Relaxed structures: Mn2SSe

One point defect at a time was put into Mn2SSe: S vacancy; Se vacancy; S interstitial. The perfect cell has 28 atoms. Its lattice was held, and the atoms relaxed.

A neutral S vacancy in Mn2SSe (R-3m), 28-atom cell, spin-polarized, relaxed in PBEsol (GPAW):
{"group": "R3", "cell": {"a": 9.678, "c": 17.693}, "sites": [["Mn", "3a", 0, 0, 0.2607], ["Mn", "3a", 0, 0, 0.7394], ["Mn", "9b", 0.0418, 0.2192, 0.9294], ["Mn", "9b", 0.0553, 0.2436, 0.4106], ["Mn", "9b", 0.1451, 0.722, 0.2561], ["Mn", "9b", 0.1561, 0.7084, 0.7372], ["S", "9b", 0.053, 0.2441, 0.6658], ["S", "9b", 0.1422, 0.7196, 0.0009], ["Se", "3a", 0, 0, 0.5], ["Se", "9b", 0.0438, 0.2335, 0.1654], ["Se", "9b", 0.1436, 0.7104, 0.5013]]}

A neutral Se vacancy in Mn2SSe (R-3m), 28-atom cell, spin-polarized, relaxed in PBEsol (GPAW):
{"group": "R3", "cell": {"a": 9.678, "c": 17.693}, "sites": [["Mn", "3a", 0, 0, 0.3243], ["Mn", "3a", 0, 0, 0.8189], ["Mn", "9b", 0.051, 0.4426, 0.638], ["Mn", "9b", 0.0548, 0.2487, 0.5056], ["Mn", "9b", 0.1092, 0.725, 0.8381], ["Mn", "9b", 0.14, 0.7223, 0.3038], ["S", "3a", 0, 0, 0.5714], ["S", "9b", 0.0493, 0.2188, 0.2259], ["S", "9b", 0.1635, 0.7161, 0.5837], ["Se", "9b", 0.0467, 0.2457, 0.7379], ["Se", "9b", 0.1343, 0.7136, 0.0717]]}

A neutral S interstitial in Mn2SSe (R-3m), 28-atom cell, spin-polarized, relaxed in PBEsol (GPAW):
29
Lattice="-5.487 1.056 5.8978 3.658 4.2239 5.8978 -1.829 5.2799 -5.8978" pbc="T T T"
Mn -1.803 5.116 -1.388
S -1.739 2.993 -0.073
S -0.062 6.165 -0.077
S -3.466 6.344 -0.077
S 1.072 8.89 0.317
Mn -3.509 4.264 1.014
Mn -1.702 7.314 1.241
Mn -0.112 4.196 1.29
Mn -2.081 1.024 1.409
Mn -5.443 7.75 1.631
Mn 2.023 7.289 1.808
Se -3.606 2.345 2.821
Se -0.154 2.032 2.923
Se -1.828 5.281 2.949
Se -5.319 5.416 2.858
Se 1.658 5.146 3.039
Se -3.501 8.529 2.975
Se -0.052 8.226 3.073
Mn -5.684 3.269 4.086
Mn 1.785 2.812 4.267
Mn -1.578 9.526 4.501
Mn -3.549 6.361 4.602
Mn -1.956 3.245 4.656
Mn -0.15 6.293 4.878
S -4.728 1.672 5.577
S -0.192 4.216 5.976
S -3.593 4.398 5.978
S -1.92 7.561 5.971
Mn -1.852 5.441 7.295
